Relaxed structures: BaZrO3

The amount of As in BaZrO3 was varied, by putting it in place of one O atom in cells of 40, 20 and 10 atoms. In each cell the atoms and the lattice relaxed.

As substituting for O in BaZrO3 (Pm-3m), 4.17% As, spin-polarized, relaxed in PBE (Quantum ESPRESSO):
40
Lattice="-5.9617 3.4467 4.8643 0.0044 -7.2118 5.0944 5.9954 3.4613 4.8952" pbc="T T T"
O -0.027 1.592 2.559
Zr -1.471 2.511 3.677
O -0.018 -1.661 4.85
O 4.465 0.862 4.915
Ba 1.525 0.748 5.016
O -1.673 0.949 5.03
O 3 -2.069 5.143
O 1.065 -4.292 5.38
Zr 1.536 4.251 6.107
Zr -1.454 -1.125 6.229
As -4.344 2.445 7.245
O -1.325 -2.865 7.302
O 1.574 2.514 7.289
O 0.042 5.119 7.324
O 3.007 -0.159 7.423
O 0.011 -0.092 7.391
Ba 4.451 2.436 7.404
Ba -1.265 2.471 7.406
Ba 1.548 -2.838 7.565
O -2.991 -0.474 7.649
O 5.971 -0.349 7.569
Zr -1.454 6.018 8.52
Zr 1.536 0.634 8.665
Zr -4.442 0.445 8.778
O -2.988 -3.387 9.707
Ba 1.504 4.069 9.667
O 2.996 1.631 9.828
O 0.042 1.663 9.769
O 3.007 -3.678 9.911
Ba 4.439 -1.17 9.925
Ba -1.366 -1.138 9.94
O 1.483 -1.038 9.912
O 0.004 -3.73 9.973
Zr -4.438 -2.666 10.973
Zr -1.449 2.314 11.133
O -2.939 -1.777 12.231
Ba 1.518 0.527 12.295
O -1.386 0.61 12.264
O 2.988 -2.007 12.409
O 0.016 -0.072 14.645

As substituting for O in BaZrO3 (Pm-3m), 8.33% As, spin-polarized, relaxed in PBE (Quantum ESPRESSO):
{"group": "I4mm", "cell": {"a": 8.417, "c": 9.463}, "sites": [["As", "2a", 0, 0, 0.2456], ["Ba", "8c", 0.2389, 0.2389, 0.7601], ["O", "2a", 0, 0, 0.7474], ["O", "4b", 0, 0.5, 0.2283], ["O", "8d", 0, 0.2498, 0.5179], ["O", "8d", 0, 0.2528, 0.9652], ["Zr", "2a", 0, 0, 0.5259], ["Zr", "2a", 0, 0, 0.9708], ["Zr", "4b", 0, 0.5, 0.0174]]}

As substituting for O in BaZrO3 (Pm-3m), 16.7% As, relaxed in PBE (Quantum ESPRESSO):
10
Lattice="3.0056 -2.2175 5.2261 3.0056 2.2175 -5.2261 -3.0056 5.6664 -0.3487" pbc="T T T"
Ba -1.163 6.761 -2.966
O 2.922 3.698 -2.647
Zr 1.521 4.58 -1.424
O 2.922 0.199 -0.173
O 1.239 2.819 -0.179
Ba 4.465 2.82 -0.179
O 2.922 5.44 -0.184
Zr 1.521 1.059 1.067
O 2.922 1.941 2.29
As -1.132 4.544 2.26
